Relaxed structures: SiGe

In SiGe, one Ge atom in 14 was replaced by C, Mg or Sb. All runs used one cell of 28 atoms, in which the atoms and the lattice relaxed.

C substituting for Ge in SiGe (R-3m), 1 in 14, relaxed in r2SCAN:
{"group": "R3", "cell": {"a": 10.236, "c": 18.925}, "sites": [["C", "3a", 0, 0, 0.3328], ["Ge", "3a", 0, 0, 0.9544], ["Ge", "9b", 0.0532, 0.8068, 0.9967], ["Ge", "9b", 0.0539, 0.8172, 0.6188], ["Ge", "9b", 0.1429, 0.4205, 0.3339], ["Ge", "9b", 0.1676, 0.4622, 0.9599], ["Si", "3a", 0, 0, 0.4368], ["Si", "3a", 0, 0, 0.8299], ["Si", "9b", 0.0452, 0.8072, 0.1223], ["Si", "9b", 0.0465, 0.8145, 0.4916], ["Si", "9b", 0.1399, 0.4278, 0.46], ["Si", "9b", 0.1466, 0.4359, 0.8321]]}

C substituting for Ge in SiGe (R-3m), 1 in 14, relaxed in PBEsol:
{"group": "R3", "cell": {"a": 10.222, "c": 18.898}, "sites": [["C", "3a", 0, 0, 0.4755], ["Ge", "3a", 0, 0, 0.0973], ["Ge", "9b", 0.0539, 0.8068, 0.1393], ["Ge", "9b", 0.0546, 0.8179, 0.7615], ["Ge", "9b", 0.143, 0.4199, 0.4771], ["Ge", "9b", 0.1683, 0.4636, 0.1028], ["Si", "3a", 0, 0, 0.579], ["Si", "3a", 0, 0, 0.9727], ["Si", "9b", 0.0448, 0.8068, 0.2651], ["Si", "9b", 0.0461, 0.815, 0.6342], ["Si", "9b", 0.1396, 0.4275, 0.6034], ["Si", "9b", 0.1466, 0.4364, 0.9751]]}

Mg substituting for Ge in SiGe (R-3m), 1 in 14, relaxed in r2SCAN:
{"group": "R3", "cell": {"a": 10.365, "c": 19.574}, "sites": [["Ge", "3a", 0, 0, 0.0473], ["Ge", "9b", 0.0485, 0.2426, 0.718], ["Ge", "9b", 0.0488, 0.2394, 0.3359], ["Ge", "9b", 0.1395, 0.7156, 0.0457], ["Ge", "9b", 0.1451, 0.7182, 0.6664], ["Mg", "3a", 0, 0, 0.6603], ["Si", "3a", 0, 0, 0.1722], ["Si", "3a", 0, 0, 0.5325], ["Si", "9b", 0.0498, 0.2417, 0.8397], ["Si", "9b", 0.0499, 0.2391, 0.2122], ["Si", "9b", 0.1427, 0.7149, 0.1683], ["Si", "9b", 0.1436, 0.7167, 0.543]]}

Mg substituting for Ge in SiGe (R-3m), 1 in 14, relaxed in PBEsol:
{"group": "R3", "cell": {"a": 10.337, "c": 19.589}, "sites": [["Ge", "3a", 0, 0, 0.9524], ["Ge", "9b", 0.05, 0.806, 0.621], ["Ge", "9b", 0.0532, 0.8128, 0.0004], ["Ge", "9b", 0.1416, 0.4271, 0.948], ["Ge", "9b", 0.1429, 0.4264, 0.3305], ["Mg", "3a", 0, 0, 0.3423], ["Si", "3a", 0, 0, 0.4696], ["Si", "3a", 0, 0, 0.8275], ["Si", "9b", 0.0487, 0.8087, 0.4987], ["Si", "9b", 0.0503, 0.8104, 0.1236], ["Si", "9b", 0.1417, 0.4249, 0.8264], ["Si", "9b", 0.1443, 0.4276, 0.4541]]}

Sb substituting for Ge in SiGe (R-3m), 1 in 14, relaxed in r2SCAN:
{"group": "R3", "cell": {"a": 10.435, "c": 19.342}, "sites": [["Ge", "3a", 0, 0, 0.9536], ["Ge", "9b", 0.0437, 0.809, 0.9997], ["Ge", "9b", 0.0463, 0.8081, 0.6205], ["Ge", "9b", 0.1294, 0.411, 0.9509], ["Ge", "9b", 0.1449, 0.4324, 0.3322], ["Sb", "3a", 0, 0, 0.3312], ["Si", "3a", 0, 0, 0.4647], ["Si", "3a", 0, 0, 0.8288], ["Si", "9b", 0.0483, 0.8098, 0.124], ["Si", "9b", 0.0485, 0.8078, 0.4963], ["Si", "9b", 0.1424, 0.4273, 0.8271], ["Si", "9b", 0.1436, 0.4293, 0.4565]]}
